Crystal record: AgMgBO3 (P-1)

This crystal was built from LiCdBO3 (P-1) by replacing Cd by Mg, then replacing Li by Ag.

We optimised the atoms and lattice with plane-wave r2SCAN in our DFT code, keeping the symmetry. We then ran the hybrid HSE06 (our DFT code) on the result. For comparison we relaxed it with PBEsol (our DFT code) and the machine-learned potential SevenNet-0.

Computing times, on virtual CPUs of a shared AMD EPYC server
Method | k-points | One run
r2SCAN (our DFT code) | 6×6×5 | 89 s on 1 CPU
PBEsol (our DFT code) | 6×6×5 | 62 s on 1 CPU
LAK (VASP) | 6×6×5 | not given
mTASK (VASP) | 6×6×5 | not given
HSE06 (our DFT code) | 4×3×3 | 49 s on 1 CPU
DD-r2SCANH (our DFT code) | 4×3×3 | 90 s on 1 CPU
HSE06+BSE (VASP) | 6×5×4 | not given
SevenNet-0 | n/a | under 1 s on 1 CPU
One run is the wall time to compute the 12-atom cell from scratch, at fixed geometry with those k-points, plus any analysis of its bands, orbitals and charges, which differs between methods. One run of DD-r2SCANH (our DFT code) leaves out the run for its permittivity. The time of a method with +BSE in its name includes its semilocal bands and screening, but not the run whose gap it borrows.

Property | Method and value
Band gap (eV) | r2SCAN gives 1.88, HSE06 gives 3.00, PBEsol gives 1.43
Formation energy (eV/atom) | r2SCAN gives −2.123, PBEsol gives −1.960, SevenNet-0 gives −1.974
Volume per atom (Å³) | r2SCAN gives 11.00, PBEsol gives 10.94, SevenNet-0 gives 11.40
Mean static permittivity | r2SCAN gives 8.0, PBEsol gives 8.6
Bulk modulus (GPa) | PBEsol gives 118, SevenNet-0 gives 101
Harmonic-mean electron mass (m_e) | r2SCAN gives 0.496, PBEsol gives 0.500

In r2SCAN the gap is indirect; the valence edge is mainly O p and Ag d. The hybrid DD-r2SCANH in our DFT code disagrees on the band gap, giving 4.32 eV. Excitons were added by the Bethe-Salpeter equation (HSE06+BSE, in VASP), on r2SCAN bands moved rigidly to the gap of HSE06. The equation's k-mesh and limited bands can put its refractive index 5% off, or 10% near the absorption edge. HSE06's gap is often 1 to 3 eV too narrow in a wide-gap crystal, and about 1 eV in a thin film, which puts the excitons too low by as much, and an index up to 15% too high. In HSE06+BSE, the mean refractive index at 589 nm is 2.01.

At 0 K, r2SCAN finds no imaginary vibration at the zone centre.

data_AgMgBO3
_symmetry_space_group_name_H-M 'P-1'
_symmetry_Int_Tables_number 2
_cell_length_a 5.4
_cell_length_b 5.418
_cell_length_c 5.898
_cell_angle_alpha 63.08
_cell_angle_beta 85.28
_cell_angle_gamma 60.74
loop_
_atom_site_label
_atom_site_fract_x
_atom_site_fract_y
_atom_site_fract_z
Ag1 0.5568 0.1809 0.2634
B1 0.2175 0.864 0.2425
O1 0.0293 0.7556 0.3522
O2 0.479 0.6607 0.21
O3 0.1356 0.1822 0.1562
Mg1 0.1118 0.4656 0.755

Mg has 5 O at 1.97 to 2.13 Å; Ag has 4 O at 2.29 to 2.52 Å; B has 3 O at 1.37 to 1.39 Å.